Relaxed structures: SnSi4C3Ge2

In SnSi4C3Ge2, every Sn atom was replaced by Zr, Hf, Ta or Pb. Each began in the structure of SnSi4C3Ge2, and the atoms and the lattice relaxed within its symmetry.

SnSi4C3Ge2 (R3m), unstable to distortion according to a learned potential, relaxed in rev-vdW-DF2 (VASP):
{"group": "R3m", "cell": {"a": 3.138, "c": 52.516}, "sites": [["C", "3a", 0, 0, 0.3759], ["C", "3a", 0, 0, 0.6138], ["C", "3a", 0, 0, 0.9952], ["Ge", "3a", 0, 0, 0.2228], ["Ge", "3a", 0, 0, 0.8116], ["Si", "3a", 0, 0, 0.0322], ["Si", "3a", 0, 0, 0.2697], ["Si", "3a", 0, 0, 0.6509], ["Si", "3a", 0, 0, 0.8584], ["Sn", "3a", 0, 0, 0.4196]]}
